Relaxed structures: Ga2Pb

In Ga2Pb, every Ga atom was replaced by Li or Zn. Each began in the structure of Ga2Pb, and the atoms and the lattice relaxed within its symmetry.

Zn2Pb (Fd-3m), relaxed in PBE (VASP):
{"group": "Fd-3m", "origin": 2, "cell": {"a": 7.967}, "sites": [["Pb", "8b", 0.125, 0.125, 0.625], ["Zn", "16c", 0, 0, 0]]}

Li2Pb (Fd-3m), held on the lattice of Ga2Pb, relaxed in PBE (VASP):
{"group": "Fd-3m", "origin": 2, "cell": {"a": 8.266}, "sites": [["Li", "16c", 0, 0, 0], ["Pb", "8b", 0.125, 0.125, 0.625]]}
